Crystal record: Hf4NbVGe4 (P4/m)

Hf4NbVGe4 was modelled from Ti2NbGe2 (P4/mbm) by replacing Ti by Hf, then replacing 50% of the Nb by V in an ordered pattern.

Structure relaxed by r2SCAN in our DFT code. Relaxed separately: the hybrid HSE06 (our DFT code), PBEsol (our DFT code) and the machine-learned potential PET-OMat-S.

Computing times, on virtual CPUs of a shared AMD EPYC server
Method | k-points | One run
r2SCAN (our DFT code) | 4×4×8 | 1.8 min on 1 CPU
r2SCAN (VASP) | 4×4×8 | not given
PBEsol (our DFT code) | 4×4×8 | 37 s on 1 CPU
LAK (VASP) | 4×4×8 | not given
mBEEF (VASP) | 4×4×8 | not given
HSE06 (our DFT code) | 4×4×8 | 1.9 min on 6 CPUs
PET-OMat-S | n/a | 1.1 s on 1 CPU
One run is the wall time to compute the 10-atom cell from scratch, at fixed geometry with those k-points, plus any analysis of its bands, orbitals and charges, which differs between methods.

HSE06 tends to make a metal's bands too wide and its moments too large, so a GGA is often nearer to measurement. The density of states is a broadened average over interpolated bands, and can be 20% or more from the value at the Fermi level itself.

Property | r2SCAN | HSE06 | PBEsol | PET-OMat-S
Formation energy (eV/atom) | −0.688 | −0.722 | −0.693 | −0.637
Volume per atom (Å³) | 17.61 | 17.60 | 17.26 | 17.85
Bulk modulus (GPa) | n/a | 160 | 159 | 148
Density of states within 0.4 eV of E_F (states/eV per atom) | 0.50 | 0.38 | 0.55 | n/a
Shear modulus (GPa) | n/a | n/a | 101 | 88
Debye temperature from elasticity (K) | n/a | n/a | 387 | 362

It has no band gap in r2SCAN, and the states at the Fermi level are mainly Hf d and V d. It has none in HSE06 either.

At 0 K, PBEsol finds no imaginary vibration at the zone centre. Its r2SCAN energy of mixing from Hf2NbGe2 and Hf2VGe2 in the P4/mbm structure is +4 meV/atom.

The crystal is tetragonal (P4/m). Its primitive cell in fractional coordinates:
a, b, c = 6.825, 6.825, 3.78 Å; α, β, γ = 90°, 90°, 90°
Hf 0.1731 0.6739 0
Hf 0.8269 0.3261 0
Hf 0.3261 0.1731 0
Hf 0.6739 0.8269 0
Ge 0.3643 0.8729 0.5
Ge 0.6357 0.1271 0.5
Ge 0.1271 0.3643 0.5
Ge 0.8729 0.6357 0.5
V 0 0 0.5
Nb 0.5 0.5 0.5